Cu2GaZn3 (P-4m2)

This crystal was modelled from Cu2GaAl3 (P-4m2) by replacing Al by Zn.

Method
r2SCAN: meta-GGA DFT (our DFT code), gave the structure
HSE06: hybrid DFT (our DFT code), relaxed for itself

Computing times, on virtual CPUs of a shared AMD EPYC server
Method | k-points | One run
r2SCAN (our DFT code) | 9×9×6 | 52 s on 1 CPU
r2SCAN+rVV10 (our DFT code) | 9×9×6 | 32 s on 1 CPU
HSE06 (our DFT code) | 7×7×5 | 47 s on 4 CPUs
One run is the wall time to compute the 6-atom cell from scratch, at fixed geometry with those k-points, plus any analysis of its bands, orbitals and charges, which differs between methods.

The plasma energy is the unscreened one, from the bands' slopes on the Fermi surface, which was sampled on a fine grid of its own, and not on the k-mesh. It is not the plasmon's energy, which is shifted by transitions between bands. Among metals that have been measured, Drude fits to optical data mostly come within 10% of such values for simple and noble metals. They are up to about 40% lower for transition metals and their compounds, and lower still for strongly correlated ones. The mean over directions is a root mean square. The resistivity is only the part that phonons cause in a perfect, ordered crystal, by the Boltzmann equation with harmonic phonons and no thermal expansion. In tests, half of 74 compounds measured 1.1 to 2 times r2SCAN's value, or 1.2 to 2.1 times PBEsol's, in part from their defects. A quarter measured more, carbides often several times as much, and a few about a third less than was computed. The mean over directions is the inverse of the mean conductivity, and is near a polycrystal's value. HSE06 tends to make a metal's bands too wide and its moments too large, so a GGA is often nearer to measurement.

Properties
Property | Method and value
Formation energy (eV/atom) | r2SCAN gives 0.035, HSE06 gives 0.043
Volume per atom (Å³) | r2SCAN gives 15.41, HSE06 gives 16.13
Resistivity from phonons at 300 K (mean over directions), in μΩ cm | r2SCAN gives 6.69
Drude plasma energy (mean over directions), in eV | r2SCAN gives 9.02

It has no band gap in r2SCAN. It has none in HSE06 either. GAM in the program VASP disagrees on the formation energy, giving 0.254 eV/atom.

Stability
At 0 K, r2SCAN finds no imaginary vibration in a supercell of 108 atoms. In r2SCAN it is unstable against its elements.

Structure
Tetragonal, P-4m2 (No. 115), with a = 4.056 Å, c = 5.619 Å
Zn 1b (1/2, 1/2, 0), 1c (1/2, 1/2, 1/2), 1d (0, 0, 1/2)
Cu 2g (0, 1/2, 0.248)
Ga 1a (0, 0, 0)